Tetragonal La2NiCuSb4 from first principles

This crystal was modelled from La2CoCuSb4 (P-4m2; itself made from LaCuSb2 by substitution) by replacing Co by Ni.

The geometry is from PBEsol (VASP, 500 eV cutoff) under symmetry constraints. Values from the machine-learned potential PET-OMat-S follow a separate relaxation.

Computing times, on virtual CPUs of a shared server
Method | k-points | One run
PBEsol (VASP) | 8×8×4 | 2 min on 6 CPUs
SCAN (VASP) | 8×8×4 | 13 min on 6 CPUs
PET-OMat-S | n/a | under 1 s on 1 CPU
One run is the wall time to compute the 8-atom cell from scratch, at fixed geometry with those k-points, plus any analysis of its bands, orbitals and charges, which differs between methods.

The density of states is a broadened average over interpolated bands, and can be 20% or more from the value at the Fermi level itself. The properties listed below are for a state with no moment on Ni.

Property | Method and value
Formation energy (eV/atom) | PBEsol gives −0.771, PET-OMat-S gives −0.737
Volume per atom (Å³) | PBEsol gives 23.77, PET-OMat-S gives 24.71
Density of states at E_F (states/eV per atom) | PBEsol gives 0.43

It has no band gap in PBEsol, and the states at the Fermi level are mainly Ni d and Sb p.

At 0 K, PET-OMat-S finds it unstable against strain.

Tetragonal, P-4m2 (No. 115), with a = 4.387 Å, c = 9.880 Å
Ni 1c (1/2, 1/2, 1/2)
Cu 1d (0, 0, 1/2)
Sb 1b (1/2, 1/2, 0), 1a (0, 0, 0), 2g (0, 1/2, 0.362)
La 2g (1/2, 0, 0.260)